Relaxed structures: Mg2PN3

In Mg2PN3, one P atom in 6 was replaced by B, Mn or Au. All runs used one cell of 36 atoms, in which the atoms and the lattice relaxed.

B substituting for P in Mg2PN3 (Cmc21), 1 in 6, spin-polarized, relaxed in r2SCAN (VASP):
36
Lattice="-4.8217 2.8331 -4.6706 4.8217 2.8331 -4.6706 0 -5.654 -4.6633" pbc="T T T"
P 0 1.921 -11.769
Mg -1.594 -0.933 -11.628
Mg 1.594 -0.933 -11.628
N 0 3.449 -11.082
P 0 -1.929 -9.439
P 0 3.744 -9.426
Mg -3.274 -1.886 -9.318
Mg 3.274 -1.886 -9.318
Mg -1.582 0.954 -9.324
Mg 1.582 0.954 -9.324
N -1.366 -1.099 -9.145
N 1.366 -1.099 -9.145
N 0 2.213 -8.761
B 0 -3.635 -7.142
P 0 1.914 -7.103
Mg -1.556 -0.945 -6.995
Mg 1.556 -0.945 -6.995
Mg -3.257 1.888 -6.991
Mg 3.257 1.888 -6.991
N -3.46 -1.715 -6.77
N 3.46 -1.715 -6.77
N -1.359 1.113 -6.772
N 1.359 1.113 -6.772
N 0 -2.227 -6.428
N 0 3.448 -6.442
P 0 -1.929 -4.808
Mg -1.533 0.949 -4.631
Mg 1.533 0.949 -4.631
N -1.35 -1.11 -4.432
N 1.35 -1.11 -4.432
N -3.458 1.714 -4.419
N 3.458 1.714 -4.419
N 0 -3.444 -4.078
N 0 2.249 -4.053
N -1.221 1.122 -2.131
N 1.221 1.122 -2.131

B substituting for P in Mg2PN3 (Cmc21), 1 in 6, spin-polarized, relaxed in PBEsol (VASP):
36
Lattice="-4.8465 2.8339 -4.671 4.8465 2.8339 -4.671 0 -5.665 -4.6693" pbc="T T T"
P 0 1.911 -11.765
Mg -1.604 -0.938 -11.646
Mg 1.604 -0.938 -11.646
N 0 3.452 -11.096
Mg -3.284 -1.879 -9.362
P 0 -1.937 -9.429
Mg 3.284 -1.879 -9.362
P 0 3.753 -9.437
Mg -1.585 0.946 -9.315
Mg 1.585 0.946 -9.315
N -1.37 -1.105 -9.125
N 1.37 -1.105 -9.125
N 0 2.219 -8.761
B 0 -3.689 -7.151
P 0 1.919 -7.095
Mg -1.563 -0.96 -6.985
Mg 1.563 -0.96 -6.985
Mg -3.271 1.897 -6.991
Mg 3.271 1.897 -6.991
N -3.477 -1.722 -6.758
N 3.477 -1.722 -6.758
N -1.367 1.11 -6.772
N 1.367 1.11 -6.772
N 0 -2.268 -6.434
N 0 3.461 -6.438
P 0 -1.95 -4.811
Mg -1.542 0.95 -4.612
Mg 1.542 0.95 -4.612
N -1.358 -1.124 -4.446
N 1.358 -1.124 -4.446
N -3.475 1.727 -4.438
N 3.475 1.727 -4.438
N 0 -3.467 -4.08
N 0 2.24 -4.052
N -1.261 1.134 -2.158
N 1.261 1.134 -2.158

Mn substituting for P in Mg2PN3 (Cmc21), 1 in 6, spin-polarized, relaxed in r2SCAN (VASP):
36
Lattice="-4.8653 2.8303 -4.7438 4.8653 2.8303 -4.7438 0 -5.6624 -4.7449" pbc="T T T"
P 0 1.921 -11.967
Mg -1.562 -0.937 -11.869
Mg 1.562 -0.937 -11.869
N 0 3.441 -11.251
P 0 -1.914 -9.624
P 0 3.738 -9.582
Mg -3.268 -1.891 -9.46
Mg 3.268 -1.891 -9.46
Mg -1.596 0.949 -9.505
Mg 1.596 0.949 -9.505
N -1.359 -1.106 -9.273
N 1.359 -1.106 -9.273
N 0 2.202 -8.894
Mn 0 -3.757 -7.191
Mg -1.58 -0.933 -7.158
Mg 1.58 -0.933 -7.158
P 0 1.908 -7.22
Mg -3.258 1.847 -7.098
Mg 3.258 1.847 -7.098
N -3.496 -1.709 -6.892
N 3.496 -1.709 -6.892
N -1.357 1.104 -6.875
N 1.357 1.104 -6.875
N 0 3.457 -6.552
N 0 -2.099 -6.468
P 0 -1.876 -4.81
Mg -1.588 0.935 -4.752
Mg 1.588 0.935 -4.752
N -3.501 1.71 -4.503
N 3.501 1.71 -4.503
N -1.372 -1.104 -4.446
N 1.372 -1.104 -4.446
N 0 2.207 -4.25
N 0 -3.434 -4.145
N -1.453 1.052 -2.094
N 1.453 1.052 -2.094

Mn substituting for P in Mg2PN3 (Cmc21), 1 in 6, spin-polarized, relaxed in PBEsol (VASP):
36
Lattice="-4.8748 2.8399 -4.7498 4.8748 2.8399 -4.7498 0 -5.6793 -4.7494" pbc="T T T"
P 0 1.927 -11.978
Mg -1.566 -0.938 -11.881
Mg 1.566 -0.938 -11.881
N 0 3.456 -11.266
P 0 -1.917 -9.633
P 0 3.754 -9.591
Mg -3.277 -1.893 -9.473
Mg 3.277 -1.893 -9.473
Mg -1.598 0.955 -9.516
Mg 1.598 0.955 -9.516
N -1.367 -1.103 -9.285
N 1.367 -1.103 -9.285
N 0 2.211 -8.905
Mn 0 -3.772 -7.201
Mg -1.581 -0.937 -7.164
Mg 1.581 -0.937 -7.164
P 0 1.914 -7.225
Mg -3.265 1.853 -7.107
Mg 3.265 1.853 -7.107
N -3.498 -1.716 -6.897
N 3.498 -1.716 -6.897
N -1.364 1.105 -6.881
N 1.364 1.105 -6.881
N 0 3.47 -6.562
N 0 -2.118 -6.482
P 0 -1.883 -4.816
Mg -1.587 0.94 -4.753
Mg 1.587 0.94 -4.753
N -1.379 -1.104 -4.455
N 1.379 -1.104 -4.455
N -3.503 1.722 -4.508
N 3.503 1.722 -4.508
N 0 2.218 -4.249
N 0 -3.446 -4.149
N -1.449 1.055 -2.103
N 1.449 1.055 -2.103

Au substituting for P in Mg2PN3 (Cmc21), 1 in 6, spin-polarized, relaxed in r2SCAN (VASP):
36
Lattice="-4.9307 2.7932 -4.8515 4.9307 2.7932 -4.8515 0 -5.6336 -4.8797" pbc="T T T"
Mg -1.497 -0.927 -12.238
Mg 1.497 -0.927 -12.238
P 0 1.895 -12.232
N 0 3.415 -11.498
P 0 -1.934 -9.875
P 0 3.697 -9.816
Mg -3.277 -1.861 -9.699
Mg 3.277 -1.861 -9.699
Mg -1.617 0.909 -9.73
Mg 1.617 0.909 -9.73
N -1.346 -1.155 -9.439
N 1.346 -1.155 -9.439
N 0 2.168 -9.092
Au 0 -3.944 -7.43
Mg -1.586 -0.981 -7.353
Mg 1.586 -0.981 -7.353
P 0 1.87 -7.401
Mg -3.263 1.801 -7.297
Mg 3.263 1.801 -7.297
N -1.362 1.061 -7.069
N 1.362 1.061 -7.069
N -3.554 -1.688 -7.029
N 3.554 -1.688 -7.029
N 0 3.427 -6.692
N 0 -1.984 -6.528
Mg -1.649 0.894 -4.965
Mg 1.649 0.894 -4.965
P 0 -1.85 -4.886
N -3.561 1.702 -4.617
N 3.561 1.702 -4.617
N 0 2.085 -4.55
N -1.393 -1.102 -4.499
N 1.393 -1.102 -4.499
N 0 -3.417 -4.213
N -1.744 1.009 -2.047
N 1.744 1.009 -2.047

Au substituting for P in Mg2PN3 (Cmc21), 1 in 6, spin-polarized, relaxed in PBEsol (VASP):
36
Lattice="-4.9526 2.7934 -4.8423 4.9526 2.7934 -4.8423 0 -5.6516 -4.8805" pbc="T T T"
Mg -1.489 -0.941 -12.248
Mg 1.489 -0.941 -12.248
P 0 1.871 -12.212
N 0 3.403 -11.496
P 0 -1.966 -9.86
P 0 3.694 -9.814
Mg -3.286 -1.872 -9.727
Mg 3.286 -1.872 -9.727
Mg -1.616 0.895 -9.707
Mg 1.616 0.895 -9.707
N -1.354 -1.174 -9.425
N 1.354 -1.174 -9.425
N 0 2.164 -9.079
Au 0 -3.895 -7.357
P 0 1.867 -7.38
Mg -1.6 -0.992 -7.337
Mg 1.6 -0.992 -7.337
Mg -3.276 1.795 -7.266
Mg 3.276 1.795 -7.266
N -1.371 1.052 -7.05
N 1.371 1.052 -7.05
N -3.567 -1.707 -7.011
N 3.567 -1.707 -7.011
N 0 3.43 -6.685
N 0 -2.005 -6.512
P 0 -1.867 -4.861
Mg -1.653 0.892 -4.918
Mg 1.653 0.892 -4.918
N -3.578 1.711 -4.64
N 3.578 1.711 -4.64
N -1.404 -1.121 -4.488
N 1.404 -1.121 -4.488
N 0 2.069 -4.538
N 0 -3.448 -4.216
N -1.757 1.027 -2.1
N 1.757 1.027 -2.1
